Relaxed structures: CoCu4

Films of CoCu4 with (100) faces were cut to different thicknesses. Each has the bulk's composition, and bare surfaces. Indices refer to the conventional cell of the ordered crystal (C2/m). On the cubic axes of the simpler crystal in which Co and Cu aren't told apart, (100) is of the type {211}. The in-plane lattice was held at the bulk's, and all atoms relaxed.

The (100) surface of CoCu4 (C2/m), 3.7 Å film, spin-polarized, relaxed in PBEsol (VASP):
5
Lattice="6.1677 0 0 0 2.4723 0 0 0 15.9466" pbc="T T F"
Cu 3.03 1.236 6.667
Cu 0.924 0 7.159
Co 5.09 1.236 7.973
Cu 3.089 0 8.787
Cu 0.983 1.236 9.279

The (100) surface of CoCu4 (C2/m), 7.3 Å film, spin-polarized, relaxed in PBEsol (VASP):
10
Lattice="6.1677 0 0 0 2.4723 0 0 0 19.5994" pbc="T T F"
Cu 3.053 1.236 6.602
Cu 0.977 0 7.251
Co 5.112 1.236 7.932
Cu 3.06 0 8.713
Cu 0.947 1.236 9.453
Cu 5.073 0 10.146
Cu 2.96 1.236 10.886
Co 0.908 0 11.667
Cu 5.042 1.236 12.348
Cu 2.967 0 12.998

The (100) surface of CoCu4 (C2/m), 11.0 Å film, spin-polarized, relaxed in PBEsol (VASP):
15
Lattice="6.1677 0 0 0 2.4723 0 0 0 23.2523" pbc="T T F"
Cu 3.055 1.236 6.616
Cu 0.976 0 7.249
Co 5.111 1.236 7.933
Cu 3.053 0 8.726
Cu 0.948 1.236 9.446
Cu 5.068 0 10.142
Cu 2.98 1.236 10.913
Co 0.929 0 11.626
Cu 5.046 1.236 12.339
Cu 2.958 0 13.11
Cu 0.91 1.236 13.807
Cu 4.973 0 14.527
Co 2.916 1.236 15.319
Cu 0.883 0 16.003
Cu 4.971 1.236 16.636
